Crystal record: Cd8SeS3Te4 (Pm)

This crystal was built from Hg2SeTe (R3m; itself made from HgTe by substitution) by replacing Hg by Cd, then replacing 75% of the Se by S in an ordered pattern.

Method
Structure relaxed by PBEsol in the program VASP. Also run on that structure: the hybrid HSE06 (VASP). Relaxed separately: the machine-learned potential MACE-MPA-0.

Computing times, on virtual CPUs of a shared AMD EPYC server
Method | k-points | One run
PBEsol (VASP) | 5×3×2 | not given
r2SCAN (GPAW) | 5×3×2 | 10 min on 8 CPUs
MS1 (VASP) | 5×3×2 | not given
PBEsol0 (VASP) | 3×2×1 | not given
HSE06 (VASP) | 3×2×1 | not given
MACE-MPA-0 | n/a | 1.5 s on 1 CPU
One run is the wall time to compute the 16-atom cell from scratch, at fixed geometry with those k-points, plus any analysis of its bands, orbitals and charges, which differs between methods.

Spin-orbit coupling is left out of the properties listed below, though the crystal holds Te. The formation energy's elemental references include the S8 molecule.

Structure
The crystal is monoclinic, Pm (No. 6), with a = 7.568 Å, b = 4.384 Å, c = 14.563 Å, β = 100.1°. Its sites are S 1a (0.818, 0, 0.4505), 1b (0.316, 1/2, 0.4495), 1b (0.059, 1/2, 0.6760); Se 1a (0.558, 0, 0.6779); Te 1a (0.066, 0, 0.1973), 1b (0.566, 1/2, 0.1958), 1a (0.306, 0, 0.9241), 1b (0.810, 1/2, 0.9255); Cd 1a (0.001, 0, 0.0038), 1b (0.500, 1/2, 0.0010), 1a (0.758, 0, 0.2748), 1b (0.259, 1/2, 0.2742), 1b (0.000, 1/2, 0.4981), 1a (0.498, 0, 0.4943), 1a (0.232, 0, 0.7279), 1b (0.753, 1/2, 0.7293).

Properties
Property | Method and value
Band gap (eV) | PBEsol gives 0.00, HSE06 gives 0.88
Formation energy (eV/atom) | PBEsol gives −0.450, MACE-MPA-0 gives −0.527
Volume per atom (Å³) | PBEsol gives 29.73, MACE-MPA-0 gives 31.90
Bulk modulus (GPa) | MACE-MPA-0 gives 39

It has no band gap in PBEsol. The hybrid PBEsol0 in the program VASP disagrees on the band gap, giving 1.39 eV.

Stability
At 0 K, MACE-MPA-0 finds no imaginary vibration in a supercell of 32 atoms.